Relaxed structures: WNi4

The amount of Mo in WNi4 was varied, by putting it in place of one W atom in cells of 30 and 20 atoms. In each cell the atoms and the lattice relaxed.

Mo substituting for W in WNi4 (I4/m), 16.7% Mo, relaxed in r2SCAN:
{"group": "C2/m", "cell": {"a": 8.032, "b": 10.541, "c": 8.043, "beta": 90.11}, "sites": [["Mo", "2a", 0, 0, 0], ["Ni", "4i", 0.1007, 0, 0.2999], ["Ni", "4i", 0.1011, 0.5, 0.7998], ["Ni", "4i", 0.2002, 0.5, 0.1009], ["Ni", "4i", 0.2003, 0, 0.601], ["Ni", "8j", 0.1008, 0.1668, 0.7998], ["Ni", "8j", 0.101, 0.3334, 0.2999], ["Ni", "8j", 0.2003, 0.3333, 0.601], ["Ni", "8j", 0.2003, 0.1667, 0.1008], ["W", "2d", 0, 0.5, 0.5], ["W", "4g", 0, 0.3335, 0], ["W", "4h", 0, 0.1666, 0.5]]}

Mo substituting for W in WNi4 (I4/m), 16.7% Mo, relaxed in PBEsol:
{"group": "C2/m", "cell": {"a": 8.008, "b": 10.526, "c": 8.019, "beta": 90.1}, "sites": [["Mo", "2a", 0, 0, 0], ["Ni", "4i", 0.1006, 0, 0.2997], ["Ni", "4i", 0.101, 0.5, 0.7997], ["Ni", "4i", 0.2004, 0.5, 0.1007], ["Ni", "4i", 0.2005, 0, 0.6009], ["Ni", "8j", 0.1007, 0.1668, 0.7997], ["Ni", "8j", 0.1009, 0.3334, 0.2998], ["Ni", "8j", 0.2003, 0.3333, 0.601], ["Ni", "8j", 0.2004, 0.1667, 0.1007], ["W", "2d", 0, 0.5, 0.5], ["W", "4g", 0, 0.3334, 0], ["W", "4h", 0, 0.1666, 0.5]]}

Mo substituting for W in WNi4 (I4/m), 25% Mo, relaxed in r2SCAN:
{"group": "I4/m", "cell": {"a": 8.034, "c": 7.033}, "sites": [["Mo", "2a", 0, 0, 0], ["Ni", "8h", 0.1009, 0.3, 0], ["Ni", "8h", 0.1011, 0.2997, 0.5], ["Ni", "16i", 0.1008, 0.7997, 0.2501], ["W", "2b", 0, 0, 0.5], ["W", "4d", 0, 0.5, 0.25]]}

Mo substituting for W in WNi4 (I4/m), 25% Mo, relaxed in PBEsol:
{"group": "I4/m", "cell": {"a": 8.009, "c": 7.022}, "sites": [["Mo", "2a", 0, 0, 0], ["Ni", "8h", 0.1009, 0.2998, 0], ["Ni", "8h", 0.101, 0.2996, 0.5], ["Ni", "16i", 0.1007, 0.7997, 0.25], ["W", "2b", 0, 0, 0.5], ["W", "4d", 0, 0.5, 0.25]]}
